Relaxed structures: Si2C

The amount of N in Si2C was varied, by putting it in place of one C atom (site 3 of 4) in cells of 36, 24 and 12 atoms. In each cell the atoms and the lattice relaxed.

Si2C (Cm), relaxed in PBEsol:
{"group": "Cm", "cell": {"a": 14.675, "b": 3.184, "c": 7.314, "beta": 109.35}, "sites": [["C", "2a", 0.0045, 0, 0.3332], ["C", "2a", 0.0892, 0, 0.2447], ["C", "2a", 0.1973, 0, 0.3753], ["C", "2a", 0.1979, 0.5, 0.033], ["Si", "2a", 0.0413, 0, 0.6089], ["Si", "2a", 0.0781, 0.5, 0.0865], ["Si", "2a", 0.1594, 0.5, 0.7598], ["Si", "2a", 0.2377, 0.5, 0.5265], ["Si", "2a", 0.2548, 0, 0.1734], ["Si", "2a", 0.4011, 0.5, 0.6873], ["Si", "2a", 0.4138, 0, 0.9186], ["Si", "2a", 0.4249, 0, 0.2528]]}

Si2C (Cm), relaxed in HSE06:
{"group": "Cm", "cell": {"a": 14.655, "b": 3.256, "c": 7.276, "beta": 109.24}, "sites": [["C", "2a", 0.0025, 0, 0.331], ["C", "2a", 0.0901, 0, 0.2457], ["C", "2a", 0.1985, 0.5, 0.0326], ["C", "2a", 0.1989, 0, 0.378], ["Si", "2a", 0.0385, 0, 0.6079], ["Si", "2a", 0.0818, 0.5, 0.0936], ["Si", "2a", 0.152, 0.5, 0.7555], ["Si", "2a", 0.2369, 0.5, 0.5288], ["Si", "2a", 0.2544, 0, 0.1716], ["Si", "2a", 0.3999, 0.5, 0.6973], ["Si", "2a", 0.422, 0, 0.9166], ["Si", "2a", 0.4244, 0, 0.2414]]}

Si2C (Cm), relaxed in HISS:
{"group": "Cm", "cell": {"a": 14.609, "b": 3.24, "c": 7.253, "beta": 109.23}, "sites": [["C", "2a", 0.3007, 0.5, 0.6217], ["C", "2a", 0.3018, 0, 0.9678], ["C", "2a", 0.4098, 0.5, 0.7538], ["C", "2a", 0.4978, 0.5, 0.669], ["Si", "2a", 0.0758, 0.5, 0.7603], ["Si", "2a", 0.0767, 0.5, 0.0834], ["Si", "2a", 0.1002, 0, 0.3021], ["Si", "2a", 0.2458, 0.5, 0.8287], ["Si", "2a", 0.2631, 0, 0.4706], ["Si", "2a", 0.3485, 0, 0.2448], ["Si", "2a", 0.4176, 0, 0.905], ["Si", "2a", 0.462, 0.5, 0.3928]]}

N substituting for C (site 3 of 4) in Si2C (Cm), 8.33% N, relaxed in r2SCAN:
36
Lattice="2.4966 0 -6.8031 7.313 -4.9399 0.0725 -7.313 -4.9399 -0.0725" pbc="T T T"
Si 3.457 -8.235 -6.206
Si 3.475 -4.94 -6.23
Si 3.457 -1.645 -6.206
Si -0.334 -8.248 -5.153
Si -0.337 -4.94 -5.155
Si -0.334 -1.632 -5.153
Si -4.109 -4.94 -4.794
Si 3.196 -6.568 -4.73
Si 3.196 -3.311 -4.73
Si 0.94 -6.588 -4.153
Si 0.94 -3.292 -4.153
Si 8.265 -4.94 -4.075
Si 5.175 -6.604 -3.558
Si -2.137 -4.94 -3.631
Si 5.175 -3.275 -3.558
C -1.97 -6.594 -2.599
C -1.97 -3.285 -2.599
N 5.311 -4.94 -2.531
C 0.795 -6.587 -2.255
C 0.795 -3.293 -2.255
C 8.077 -4.94 -2.185
C -0.701 -6.582 -1.673
Si 1.71 -4.94 -1.661
C -0.701 -3.298 -1.673
Si 1.698 -8.231 -1.638
C 6.595 -4.94 -1.596
Si 1.698 -1.649 -1.638
Si -3.305 -6.58 -1.205
Si -3.305 -3.3 -1.205
Si 4.005 -4.94 -1.11
Si -0.952 -8.219 -0.65
Si -0.946 -4.94 -0.656
Si -0.952 -1.661 -0.65
C -2.813 -4.94 -0.255
C 4.491 -6.579 -0.192
C 4.491 -3.301 -0.192

N substituting for C (site 3 of 4) in Si2C (Cm), 8.33% N, relaxed in PBEsol:
36
Lattice="2.4896 0 -6.7805 7.2821 -4.9098 0.0684 -7.2821 -4.9098 -0.0684" pbc="T T T"
Si 3.516 -8.188 -6.18
Si 3.546 -4.91 -6.21
Si 3.516 -1.631 -6.18
Si -0.376 -8.199 -5.154
Si -0.375 -4.91 -5.153
Si -0.376 -1.621 -5.154
Si 3.169 -6.525 -4.696
Si -4.102 -4.91 -4.747
Si 3.169 -3.294 -4.696
Si 0.919 -6.552 -4.149
Si 8.214 -4.91 -4.076
Si 0.919 -3.268 -4.149
Si -2.13 -4.91 -3.594
Si 5.146 -6.563 -3.53
Si 5.146 -3.257 -3.53
C -1.941 -6.555 -2.575
C -1.941 -3.265 -2.575
N 5.308 -4.91 -2.511
C 0.776 -6.55 -2.249
C 8.021 -4.91 -2.185
C 0.776 -3.27 -2.249
Si 1.693 -8.186 -1.678
C -0.688 -6.543 -1.66
Si 1.706 -4.91 -1.709
C -0.688 -3.276 -1.66
Si 1.693 -1.634 -1.678
C 6.563 -4.91 -1.592
Si -3.292 -6.538 -1.208
Si -3.292 -3.282 -1.208
Si 3.982 -4.91 -1.116
Si -0.932 -8.17 -0.616
Si -0.921 -4.91 -0.621
Si -0.932 -1.649 -0.616
C -2.806 -4.91 -0.26
C 4.462 -6.541 -0.204
C 4.462 -3.279 -0.204

N substituting for C (site 3 of 4) in Si2C (Cm), 8.33% N, relaxed in HSE06:
36
Lattice="2.4883 0 -6.7828 7.2905 -4.9268 0.0729 -7.2905 -4.9268 -0.0729" pbc="T T T"
Si 3.451 -8.214 -6.185
Si 3.471 -4.927 -6.209
Si 3.451 -1.64 -6.185
Si -0.338 -8.227 -5.144
Si -0.339 -4.927 -5.145
Si -0.338 -1.627 -5.144
Si -4.094 -4.927 -4.77
Si 3.186 -6.551 -4.707
Si 3.186 -3.303 -4.707
Si 0.934 -6.571 -4.14
Si 8.238 -4.927 -4.064
Si 0.934 -3.282 -4.14
Si -2.125 -4.927 -3.611
Si 5.162 -6.583 -3.538
Si 5.162 -3.27 -3.538
C -1.954 -6.578 -2.587
C -1.954 -3.275 -2.587
N 5.306 -4.927 -2.52
C 0.787 -6.571 -2.246
C 8.042 -4.927 -2.178
C 0.787 -3.283 -2.246
C -0.695 -6.565 -1.669
Si 1.702 -4.927 -1.666
C -0.695 -3.288 -1.669
Si 1.689 -8.211 -1.641
C 6.567 -4.927 -1.598
Si 1.689 -1.642 -1.641
Si -3.292 -6.562 -1.206
Si -3.292 -3.292 -1.206
Si 3.997 -4.927 -1.112
Si -0.944 -4.927 -0.653
Si -0.952 -8.197 -0.646
Si -0.952 -1.656 -0.646
C -2.81 -4.927 -0.258
C 4.47 -6.562 -0.196
C 4.47 -3.291 -0.196

N substituting for C (site 3 of 4) in Si2C (Cm), 8.33% N, relaxed in HISS:
36
Lattice="2.4793 0 -6.7491 7.2501 -4.9583 0.0673 -7.2501 -4.9583 -0.0673" pbc="T T T"
Si 3.404 -8.269 -6.155
Si 3.417 -4.958 -6.176
Si 3.404 -1.647 -6.155
Si -0.289 -8.278 -5.099
Si -0.291 -4.958 -5.101
Si -0.289 -1.639 -5.099
Si -4.061 -4.958 -4.767
Si 3.18 -6.598 -4.713
Si 3.18 -3.319 -4.713
Si 0.918 -6.612 -4.122
Si 8.18 -4.958 -4.051
Si 0.918 -3.305 -4.122
Si -2.103 -4.958 -3.596
Si 5.144 -6.626 -3.527
Si 5.144 -3.291 -3.527
C -1.949 -6.621 -2.578
C -1.949 -3.296 -2.578
N 5.272 -4.958 -2.514
C 0.795 -6.612 -2.229
C 8.008 -4.958 -2.166
C 0.795 -3.305 -2.229
C -0.691 -6.607 -1.66
C -0.691 -3.309 -1.66
Si 1.675 -8.263 -1.61
Si 1.687 -4.958 -1.628
C 6.528 -4.958 -1.596
Si 1.675 -1.653 -1.61
Si -3.269 -6.603 -1.191
Si -3.269 -3.313 -1.191
Si 3.983 -4.958 -1.103
Si -0.957 -8.248 -0.661
Si -0.951 -4.958 -0.669
Si -0.957 -1.668 -0.661
C -2.793 -4.958 -0.252
C 4.447 -6.604 -0.194
C 4.447 -3.313 -0.194

N substituting for C (site 3 of 4) in Si2C (Cm), 12.5% N, relaxed in r2SCAN:
24
Lattice="0.0005 6.6594 0.0006 -2.4955 0.0005 6.771 7.2794 -1.6641 0.0608" pbc="T T T"
Si 0.963 1.652 0.606
Si 0.967 5.006 0.573
Si 4.472 -0.012 1.713
Si 4.463 3.345 1.712
Si 0.696 3.347 2.047
Si 0.715 -0.02 2.074
Si 5.717 1.668 2.697
Si 5.738 4.994 2.699
Si 2.666 3.308 3.244
Si 2.681 0.02 3.251
N 2.794 4.997 4.242
C 2.827 1.665 4.254
C 5.577 1.664 4.593
C 5.551 4.999 4.583
Si -0.811 1.667 5.141
Si -0.803 4.994 5.117
C 4.089 1.668 5.179
C 4.071 4.994 5.171
Si 1.491 1.662 5.639
Si 1.494 4.999 5.655
Si 3.84 0.004 6.166
Si 3.837 3.328 6.159
C 1.975 -0.009 6.569
C 1.973 3.341 6.568

N substituting for C (site 3 of 4) in Si2C (Cm), 12.5% N, relaxed in PBEsol:
24
Lattice="0.0003 6.5536 0.0006 -2.4963 0.0006 6.7646 7.2629 -1.6379 0.0538" pbc="T T T"
Si 1.06 1.623 0.625
Si 1.076 4.928 0.565
Si 4.392 -0.012 1.679
Si 4.391 3.292 1.68
Si 0.676 -0.036 2.105
Si 0.658 3.309 2.073
Si 5.678 1.638 2.678
Si 5.699 4.92 2.677
Si 2.65 0.016 3.244
Si 2.637 3.26 3.237
C 2.837 1.638 4.263
N 2.807 4.917 4.253
C 5.541 1.634 4.578
C 5.51 4.923 4.564
Si -0.798 4.918 5.038
Si -0.807 1.637 5.086
C 4.086 1.641 5.177
C 4.059 4.915 5.164
Si 1.48 1.636 5.619
Si 1.477 4.919 5.639
Si 3.853 0.003 6.217
Si 3.852 3.276 6.207
C 1.961 -0.007 6.549
C 1.96 3.285 6.548

N substituting for C (site 3 of 4) in Si2C (Cm), 12.5% N, relaxed in HSE06:
24
Lattice="0.0002 6.6965 0.0007 -2.4881 0.0007 6.7368 7.247 -1.6738 0.0565" pbc="T T T"
Si 0.946 1.661 0.609
Si 0.949 5.034 0.571
Si 4.478 -0.013 1.705
Si 4.465 3.364 1.705
Si 0.697 3.368 2.03
Si 0.722 -0.022 2.058
Si 5.674 1.678 2.674
Si 5.701 5.022 2.676
Si 2.684 0.016 3.245
Si 2.666 3.33 3.238
C 2.818 1.674 4.229
N 2.787 5.025 4.218
C 5.547 1.673 4.573
C 5.518 5.026 4.562
Si -0.819 1.675 5.12
Si -0.812 5.023 5.094
C 4.042 5.022 5.137
C 4.07 1.677 5.151
Si 1.485 1.671 5.606
Si 1.491 5.027 5.621
Si 3.809 0.005 6.122
Si 3.805 3.346 6.114
C 1.953 -0.009 6.53
C 1.95 3.359 6.527

N substituting for C (site 3 of 4) in Si2C (Cm), 12.5% N, relaxed in HISS:
24
Lattice="0.0001 6.6618 0.0007 -2.4812 0.0007 6.716 7.2244 -1.6651 0.0554" pbc="T T T"
Si 0.93 1.655 0.604
Si 0.928 5.007 0.573
Si 4.476 -0.014 1.704
Si 4.457 3.347 1.702
Si 0.72 -0.016 2.044
Si 0.692 3.347 2.021
Si 5.653 1.672 2.667
Si 5.683 4.992 2.669
Si 2.675 0.015 3.224
Si 2.655 3.315 3.217
C 2.806 1.665 4.214
N 2.776 4.999 4.203
C 5.506 4.999 4.548
C 5.535 1.665 4.558
Si -0.815 1.666 5.112
C 4.057 1.668 5.132
Si -0.81 4.996 5.094
C 4.028 4.996 5.116
Si 1.484 1.662 5.589
Si 1.49 5.001 5.604
Si 3.793 0.006 6.101
Si 3.788 3.327 6.092
C 1.951 -0.009 6.511
C 1.947 3.342 6.507

N substituting for C (site 3 of 4) in Si2C (Cm), 25% N, relaxed in r2SCAN:
12
Lattice="0 3.4153 0 2.5111 0 -6.6654 -7.2047 -1.7077 -0.0157" pbc="T T T"
Si -3.707 0 -6.081
Si -0.267 1.708 -5.014
Si -3.994 1.708 -4.656
Si 0.937 0 -4.095
Si -2.029 1.708 -3.441
N -1.956 0 -2.534
C 0.772 0 -2.207
Si -5.54 0 -1.658
C -0.697 0 -1.611
Si -3.26 0 -1.153
Si -0.933 1.708 -0.682
C -2.793 1.708 -0.274

N substituting for C (site 3 of 4) in Si2C (Cm), 25% N, relaxed in PBEsol:
12
Lattice="0 3.3152 0 2.5081 0 -6.6785 -7.2115 -1.6576 -0.0216" pbc="T T T"
Si -3.577 0 -6.094
Si -0.36 1.658 -5.066
Si -4.047 1.658 -4.621
Si 0.923 0 -4.114
Si -2.068 1.658 -3.474
N -1.931 0 -2.513
C 0.741 0 -2.228
Si -5.538 0 -1.75
C -0.691 0 -1.607
Si -3.279 0 -1.163
Si -0.894 1.658 -0.588
C -2.797 1.658 -0.283

N substituting for C (site 3 of 4) in Si2C (Cm), 25% N, relaxed in HSE06:
12
Lattice="0 3.4215 0 2.5013 0 -6.6329 -7.1732 -1.7107 -0.0144" pbc="T T T"
Si -3.699 0 -6.05
Si -0.26 1.711 -4.993
Si -3.959 1.711 -4.626
Si 0.938 0 -4.077
Si -2.002 1.711 -3.395
N -1.938 0 -2.521
C 0.76 0 -2.193
Si -5.523 0 -1.651
C -0.702 0 -1.607
Si -3.241 0 -1.154
Si -0.94 1.711 -0.692
C -2.793 1.711 -0.278

N substituting for C (site 3 of 4) in Si2C (Cm), 25% N, relaxed in HISS:
12
Lattice="0 3.4088 0 2.4925 0 -6.6093 -7.1506 -1.7044 -0.0154" pbc="T T T"
Si -3.718 0 -6.03
Si -0.249 1.704 -4.973
Si -3.94 1.704 -4.612
Si 0.942 0 -4.057
Si -1.991 1.704 -3.384
N -1.934 0 -2.516
C 0.762 0 -2.184
Si -5.506 0 -1.629
C -0.703 0 -1.607
Si -3.225 0 -1.152
Si -0.946 1.704 -0.704
C -2.783 1.704 -0.276
